Magnetic moments of Er2Mn12P7 (P-6)

The starting structure is Materials Project mp-1191019.

Method
VASP relaxed the atoms and the lattice in PBE, with PBE PAW potentials (P, Mn_pv, Er_3), a 520 eV cutoff, Gaussian smearing of 0.1 eV and 3×3×7 k-points along the computed cell's own vectors. The spins are collinear and spin–orbit coupling is left out, so no moment has an orbital part. An atom's moment is the part within a sphere round it, so the atoms' moments needn't add up to the cell's. In a test, such moments on V to Ni lay typically 0.2 to 0.4 μB from measured ordered moments. In a test, a search of spin orders like the one below ended with antiparallel spins for three in four known antiferromagnets, and with parallel ones for seven in eight ferromagnets.

Computing times, on virtual CPUs of a shared Intel Xeon server
Method | k-points | Work | Runs | Total CPU time
PBE (VASP) | 3×3×7 | 1 cell of 21 atoms, relaxed | 6 | 4.1 h
A total includes any relaxation, mostly from another method's geometry, and further runs for band edges, spin states, other properties or references, whose cells and meshes can differ.

The 4f electrons of Er are frozen in the core, as in Er³⁺, so no computed moment includes theirs. By Hund's rules the free ion has 9 μB, from spin and orbit together, and a crystal's field can lower that. The PBE formation energy is against the pure elements, each relaxed by the same method, and has no fitted corrections. In a test on known compounds, such values lay typically 0.05 eV per atom from measured enthalpies, and over 0.18 in one case of ten. It doesn't show whether the crystal is stable against other compounds.

Structure
The crystal is hexagonal (P-6). Its 21-atom cell in extended XYZ format, in Å:
21
Lattice="9.2633 0 0 -4.6317 8.0223 0 0 0 3.586" pbc="T T T"
P 2.47 3.01 0
P 5.422 0.634 0
P 6.003 4.379 0
P -0.698 2.069 1.793
P 3.189 6.383 1.793
P -2.491 7.593 1.793
P 0 5.348 0
Mn 3.705 4.958 0
Mn 3.117 0.729 0
Mn 7.073 2.335 0
Mn 0.18 3.131 0
Mn 1.83 6.612 0
Mn -2.01 6.301 0
Mn 1.62 1.833 1.793
Mn 6.866 0.487 1.793
Mn 5.409 5.703 1.793
Mn 1.635 4.52 1.793
Mn -0.101 7.178 1.793
Mn -1.535 4.346 1.793
Er 0 0 0
Er 4.632 2.674 1.793

Spin moments in μB, without the 4f electrons of Er, in the same order of atoms:
PBE: −0.06 −0.06 −0.06 −0.04 −0.04 −0.04 −0.03 1.51 1.51 1.51 −0.38 −0.38 −0.38 1.75 1.75 1.75 2.53 2.53 2.53 −0.08 −0.10

Results
Property | Method and value
Net spin moment of the 21-atom cell, without the 4f electrons of Er | PBE gives 15.96 μB
Formation energy | PBE gives −0.715 eV/atom
Volume | PBE gives 12.69 Å³ per atom

In PBE the state given has antiparallel spins that don't cancel, and no gap or one of under 0.1 eV. Its spins started with sizes of 4 μB on Mn. The crystal was first relaxed from a start with parallel spins, and two other patterns of signs were then tried at that geometry. The first state is the one given. The nearest other had antiparallel spins that don't cancel, with a net moment of 12.73 μB for this cell, and lay 14 meV per atom of Mn above it. An order that wasn't tried may lie lower. The relaxation kept the symmetry of the atoms and their starting spins. Any distortions of under 0.02 Å were then averaged out.